Magnetic moments of Dy3NiGaS7 (P63)

The starting structure is Materials Project mp-1191163.

VASP relaxed the atoms and the lattice in PBE, with PBE PAW potentials (S, Ni_pv, Ga_d, Dy_3), a 520 eV cutoff, Gaussian smearing of 0.05 eV and 3×3×4 k-points along the computed cell's own vectors. The spins are collinear and spin–orbit coupling is left out, so no moment has an orbital part. An atom's moment is the part within a sphere round it, so the atoms' moments needn't add up to the cell's. In a test, such moments on V to Ni lay typically 0.2 to 0.4 μB from measured ordered moments. In a test, a search of spin orders like the one below ended with antiparallel spins for three in four known antiferromagnets, and with parallel ones for seven in eight ferromagnets.

Computing times, on virtual CPUs of a shared server
Method | k-points | Work | Runs | Total CPU time
PBE (VASP) | 3×3×4 | 1 cell of 24 atoms, relaxed | 5 | 2.5 h
A total includes any relaxation, mostly from another method's geometry, and further runs for band edges, spin states, other properties or references, whose cells and meshes can differ.

The 4f electrons of Dy are frozen in the core, as in Dy³⁺, so no computed moment includes theirs. By Hund's rules the free ion has 10 μB, from spin and orbit together, and a crystal's field can lower that. The PBE formation energy is against the pure elements, each relaxed by the same method. It includes the fitted corrections of Wang et al. (2021) that the Materials Project uses: −0.503 eV for each S. In a test on known compounds, such values lay typically 0.05 eV per atom from measured enthalpies, and over 0.18 in one case of ten. It doesn't show whether the crystal is stable against other compounds.

The crystal is hexagonal (P63). Its 24-atom cell in JSON:
{"lattice_angstrom": [[9.5585, 0.0, 0.0], [-4.7792, 8.2779, 0.0], [0.0, 0.0, 6.1732]], "species": ["S", "S", "S", "S", "S", "S", "S", "S", "S", "S", "S", "S", "S", "S", "Ni", "Ni", "Ga", "Ga", "Dy", "Dy", "Dy", "Dy", "Dy", "Dy"], "fractional": [[0.9142, 0.4803, 0.0553], [0.5197, 0.4339, 0.0553], [0.5661, 0.0858, 0.0553], [0.0858, 0.5197, 0.5553], [0.4803, 0.5661, 0.5553], [0.4339, 0.9142, 0.5553], [0.3333, 0.6667, 0.0304], [0.6667, 0.3333, 0.5304], [0.7691, 0.8994, 0.2284], [0.1006, 0.8697, 0.2284], [0.1303, 0.2309, 0.2284], [0.2309, 0.1006, 0.7284], [0.8994, 0.1303, 0.7284], [0.8697, 0.7691, 0.7284], [0.0, 0.0, 0.987], [0.0, 0.0, 0.487], [0.3333, 0.6667, 0.397], [0.6667, 0.3333, 0.897], [0.7812, 0.6248, 0.3227], [0.3752, 0.1564, 0.3227], [0.8436, 0.2188, 0.3227], [0.2188, 0.3752, 0.8227], [0.6248, 0.8436, 0.8227], [0.1564, 0.7812, 0.8227]]}

Spin moments in μB, without the 4f electrons of Dy, in the same order of atoms:
PBE: −0.01 −0.01 −0.01 0.01 0.01 0.01 0.00 0.00 0.03 0.03 0.03 −0.03 −0.03 −0.03 1.13 −1.13 0.00 0.00 0.02 0.02 0.02 −0.02 −0.02 −0.02

Net spin moment of the 24-atom cell, without the 4f electrons of Dy: PBE gives 0.00 μB
Formation energy: PBE gives −1.762 eV/atom
Volume: PBE gives 20.35 Å³ per atom

In PBE the state given has antiparallel spins that cancel, and a gap at the computed k-points. Its spins started with sizes of 3 μB on Ni. The crystal was first relaxed from a start with parallel spins, and one other pattern of signs was then tried at that geometry. That lay 50 meV per atom of Ni below the first state, so it was relaxed in its turn and is the one given. The first had parallel spins, with a net moment of 4.00 μB for this cell. An order that wasn't tried may lie lower. The relaxation kept the symmetry of the atoms and their starting spins. Any distortions of under 0.02 Å were then averaged out.

The measured lattice constant a is 9.5234 Å (Rudyk, 2014), while PBE gives 9.558 Å. The measured lattice constant c is 6.0778 Å (Rudyk, 2014), while PBE gives 6.173 Å.